Monoclinic Na2ScTiSe4 from first principles

This crystal was derived from Na2ScCrO4 (P2/m) by replacing Cr by Ti, then replacing O by Se.

How was it computed?
We optimised the atoms and lattice with plane-wave r2SCAN in VASP, keeping the symmetry. For comparison we relaxed it with PBEsol (VASP), the machine-learned potential SevenNet-0 and optPBE-vdW (VASP).

Computing times, on virtual CPUs of a shared Intel Xeon server
Method | k-points | One run
r2SCAN (VASP) | 7×11×6 | not given
r2SCAN (GPAW) | 7×11×6 | 30 min on 8 CPUs
PBEsol (VASP) | 7×11×6 | not given
optPBE-vdW (VASP) | 7×11×6 | not given
LAK (VASP) | 7×11×6 | not given
HSE06 (VASP) | 4×6×4 | not given
SevenNet-0 | n/a | under 1 s on 1 CPU
PBEsol+DMFT (w2dynamics) | 10×6×6 | not given
One run is the wall time to compute the 8-atom cell from scratch, at fixed geometry with those k-points, plus any analysis of its bands, orbitals and charges, which differs between methods. DMFT's k-points and times are for primitive cells, which can have fewer atoms, and one run covers its bands and all the iterations of its loop.

r2SCAN tends to overstate a metal's moments. optPBE-vdW is a nonlocal van der Waals functional whose exchange was fitted to molecular dimers. The density of states is a broadened average over interpolated bands, and can be 20% or more from the value at the Fermi level itself. The spins were started parallel, and another order may lie lower.

What does the calculation predict?
Formation energy (eV/atom): r2SCAN gives −1.611, PBEsol gives −1.367, SevenNet-0 gives −1.386, optPBE-vdW gives −1.427
Spin moment per atom (μB): r2SCAN gives 0.13, PBEsol gives 0.12, optPBE-vdW gives 0.12
Volume per atom (Å³): r2SCAN gives 22.12, PBEsol gives 21.53, SevenNet-0 gives 22.45, optPBE-vdW gives 22.56
Bulk modulus (GPa): SevenNet-0 gives 46
Density of states at E_F (states/eV per atom): r2SCAN gives 0.40, PBEsol gives 0.45, optPBE-vdW gives 0.47

It has no band gap in r2SCAN, and the states at the Fermi level are mainly Ti d. In GPAW, r2SCAN gives a density of states at E_F of 0.16 states/eV per atom. Dynamical mean-field theory (PBEsol+DMFT in w2dynamics; U = 4.6 eV and J = 0.57 eV on Ti d; a static U of 3 eV on Se p) describes the paramagnet at 600 K. Such results depend on U and J, and some true Mott insulators stay metals. The paramagnet is a metal whose quasiparticles are damped, so its mass enhancement is rough. It has a mass enhancement of 2.8 and unscreened d moments of up to 0.9 μB.

What is known of its stability?
At 0 K, SevenNet-0 finds no imaginary vibration in a supercell of 32 atoms.

Where are the atoms?
The crystal is monoclinic (P2/m). Its primitive cell in extended XYZ format, in Å:
8
Lattice="6.6716 0 -0.0038 0 3.8554 0 -2.2183 0 6.8802" pbc="T T T"
Se 0.046 0 4.949
Se 4.407 0 1.927
Se 1.156 1.928 1.955
Se 3.297 1.928 4.922
Na 0 0 0
Na 3.336 1.928 -0.002
Sc -1.109 1.928 3.44
Ti 2.227 0 3.438